Relaxed structures: Y5Si3

In Y5Si3, one Si atom in 12 was replaced by Rh, W or Re. All runs used one cell of 32 atoms, in which the atoms and the lattice relaxed.

Rh substituting for Si in Y5Si3 (P63/mcm), 1 in 12, relaxed in r2SCAN:
{"group": "Amm2", "cell": {"a": 12.794, "b": 14.725, "c": 8.392}, "sites": [["Rh", "2b", 0.5, 0, 0.5981], ["Si", "2a", 0, 0, 0.605], ["Si", "4c", 0.2569, 0, 0.397], ["Si", "4d", 0, 0.1963, 0.1974], ["Si", "4e", 0.5, 0.1949, 0.196], ["Si", "8f", 0.2466, 0.1974, 0.8039], ["Y", "2a", 0, 0, 0.2427], ["Y", "2b", 0.5, 0, 0.2588], ["Y", "4c", 0.25, 0, 0.7512], ["Y", "4d", 0, 0.1224, 0.8774], ["Y", "4e", 0.5, 0.1188, 0.8693], ["Y", "8f", 0.1243, 0.1662, 0.4999], ["Y", "8f", 0.2506, 0.1216, 0.1218], ["Y", "8f", 0.3748, 0.1702, 0.5041]]}

Rh substituting for Si in Y5Si3 (P63/mcm), 1 in 12, relaxed in PBEsol:
{"group": "Amm2", "cell": {"a": 12.558, "b": 14.568, "c": 8.317}, "sites": [["Rh", "2b", 0.5, 0, 0.5976], ["Si", "2a", 0, 0, 0.6042], ["Si", "4c", 0.2561, 0, 0.3977], ["Si", "4d", 0, 0.197, 0.1977], ["Si", "4e", 0.5, 0.1956, 0.1965], ["Si", "8f", 0.2468, 0.198, 0.8036], ["Y", "2a", 0, 0, 0.2425], ["Y", "2b", 0.5, 0, 0.2556], ["Y", "4c", 0.2499, 0, 0.752], ["Y", "4d", 0, 0.1224, 0.8774], ["Y", "4e", 0.5, 0.1192, 0.8697], ["Y", "8f", 0.1247, 0.166, 0.5], ["Y", "8f", 0.2509, 0.1218, 0.122], ["Y", "8f", 0.3747, 0.1696, 0.5039]]}

Rh substituting for Si in Y5Si3 (P63/mcm), 1 in 12, relaxed in HSE06:
{"group": "Amm2", "cell": {"a": 12.764, "b": 14.71, "c": 8.37}, "sites": [["Rh", "2b", 0.5, 0, 0.5963], ["Si", "2a", 0, 0, 0.6045], ["Si", "4c", 0.2569, 0, 0.398], ["Si", "4d", 0, 0.1967, 0.1979], ["Si", "4e", 0.5, 0.1952, 0.1964], ["Si", "8f", 0.2462, 0.1978, 0.8035], ["Y", "2a", 0, 0, 0.2423], ["Y", "2b", 0.5, 0, 0.2596], ["Y", "4c", 0.25, 0, 0.7517], ["Y", "4d", 0, 0.1222, 0.8778], ["Y", "4e", 0.5, 0.1183, 0.8694], ["Y", "8f", 0.1239, 0.1662, 0.5], ["Y", "8f", 0.2504, 0.1212, 0.1213], ["Y", "8f", 0.3749, 0.1707, 0.5039]]}

W substituting for Si in Y5Si3 (P63/mcm), 1 in 12, relaxed in r2SCAN:
{"group": "Amm2", "cell": {"a": 12.802, "b": 14.709, "c": 8.424}, "sites": [["Si", "2a", 0, 0, 0.6056], ["Si", "4c", 0.2676, 0, 0.4029], ["Si", "4d", 0, 0.197, 0.1993], ["Si", "4e", 0.5, 0.1957, 0.1908], ["Si", "8f", 0.2443, 0.1978, 0.8052], ["W", "2b", 0.5, 0, 0.5939], ["Y", "2a", 0, 0, 0.2416], ["Y", "2b", 0.5, 0, 0.2457], ["Y", "4c", 0.2566, 0, 0.7556], ["Y", "4d", 0, 0.1225, 0.8797], ["Y", "4e", 0.5, 0.1182, 0.8627], ["Y", "8f", 0.1248, 0.1645, 0.5016], ["Y", "8f", 0.2515, 0.1228, 0.1238], ["Y", "8f", 0.3772, 0.1707, 0.5022]]}

W substituting for Si in Y5Si3 (P63/mcm), 1 in 12, relaxed in PBEsol:
{"group": "Amm2", "cell": {"a": 12.547, "b": 14.569, "c": 8.341}, "sites": [["Si", "2a", 0, 0, 0.6058], ["Si", "4c", 0.2681, 0, 0.4039], ["Si", "4d", 0, 0.1978, 0.1992], ["Si", "4e", 0.5, 0.1956, 0.1917], ["Si", "8f", 0.2444, 0.1981, 0.8048], ["W", "2b", 0.5, 0, 0.5922], ["Y", "2a", 0, 0, 0.2418], ["Y", "2b", 0.5, 0, 0.2457], ["Y", "4c", 0.2553, 0, 0.7556], ["Y", "4d", 0, 0.1226, 0.8794], ["Y", "4e", 0.5, 0.1187, 0.8629], ["Y", "8f", 0.1249, 0.1639, 0.5011], ["Y", "8f", 0.2513, 0.1229, 0.1242], ["Y", "8f", 0.3767, 0.1712, 0.5021]]}

W substituting for Si in Y5Si3 (P63/mcm), 1 in 12, relaxed in HSE06:
{"group": "Amm2", "cell": {"a": 12.778, "b": 14.665, "c": 8.413}, "sites": [["Si", "2a", 0, 0, 0.605], ["Si", "4c", 0.2671, 0, 0.4036], ["Si", "4d", 0, 0.1975, 0.2001], ["Si", "4e", 0.5, 0.1964, 0.1913], ["Si", "8f", 0.2443, 0.1984, 0.8047], ["W", "2b", 0.5, 0, 0.5943], ["Y", "2a", 0, 0, 0.2408], ["Y", "2b", 0.5, 0, 0.2439], ["Y", "4c", 0.257, 0, 0.7563], ["Y", "4d", 0, 0.122, 0.8803], ["Y", "4e", 0.5, 0.1177, 0.8631], ["Y", "8f", 0.1249, 0.1646, 0.5018], ["Y", "8f", 0.2518, 0.1225, 0.123], ["Y", "8f", 0.3776, 0.17, 0.5021]]}

Re substituting for Si in Y5Si3 (P63/mcm), 1 in 12, relaxed in r2SCAN:
{"group": "Amm2", "cell": {"a": 12.797, "b": 14.693, "c": 8.412}, "sites": [["Re", "2b", 0.5, 0, 0.5968], ["Si", "2a", 0, 0, 0.6047], ["Si", "4c", 0.2628, 0, 0.4002], ["Si", "4d", 0, 0.1969, 0.1984], ["Si", "4e", 0.5, 0.1953, 0.1929], ["Si", "8f", 0.2451, 0.1979, 0.8049], ["Y", "2a", 0, 0, 0.2414], ["Y", "2b", 0.5, 0, 0.2504], ["Y", "4c", 0.2565, 0, 0.7537], ["Y", "4d", 0, 0.1223, 0.8788], ["Y", "4e", 0.5, 0.1177, 0.8636], ["Y", "8f", 0.1249, 0.165, 0.5008], ["Y", "8f", 0.2516, 0.1226, 0.1228], ["Y", "8f", 0.3773, 0.1686, 0.5043]]}

Re substituting for Si in Y5Si3 (P63/mcm), 1 in 12, relaxed in PBEsol:
{"group": "Amm2", "cell": {"a": 12.55, "b": 14.544, "c": 8.333}, "sites": [["Re", "2b", 0.5, 0, 0.5966], ["Si", "2a", 0, 0, 0.6045], ["Si", "4c", 0.262, 0, 0.4007], ["Si", "4d", 0, 0.1976, 0.1984], ["Si", "4e", 0.5, 0.1956, 0.1936], ["Si", "8f", 0.2454, 0.1984, 0.8045], ["Y", "2a", 0, 0, 0.2416], ["Y", "2b", 0.5, 0, 0.2501], ["Y", "4c", 0.2555, 0, 0.7538], ["Y", "4d", 0, 0.1224, 0.8787], ["Y", "4e", 0.5, 0.1183, 0.8641], ["Y", "8f", 0.125, 0.1647, 0.5007], ["Y", "8f", 0.2514, 0.1227, 0.123], ["Y", "8f", 0.3768, 0.1685, 0.5039]]}

Re substituting for Si in Y5Si3 (P63/mcm), 1 in 12, relaxed in HSE06:
{"group": "Amm2", "cell": {"a": 12.767, "b": 14.67, "c": 8.396}, "sites": [["Re", "2b", 0.5, 0, 0.5947], ["Si", "2a", 0, 0, 0.604], ["Si", "4c", 0.2638, 0, 0.4016], ["Si", "4d", 0, 0.1973, 0.1991], ["Si", "4e", 0.5, 0.1956, 0.1932], ["Si", "8f", 0.2447, 0.1984, 0.8045], ["Y", "2a", 0, 0, 0.2407], ["Y", "2b", 0.5, 0, 0.249], ["Y", "4c", 0.257, 0, 0.7543], ["Y", "4d", 0, 0.122, 0.8794], ["Y", "4e", 0.5, 0.1169, 0.8633], ["Y", "8f", 0.125, 0.1651, 0.501], ["Y", "8f", 0.252, 0.1222, 0.1222], ["Y", "8f", 0.3776, 0.1687, 0.5046]]}
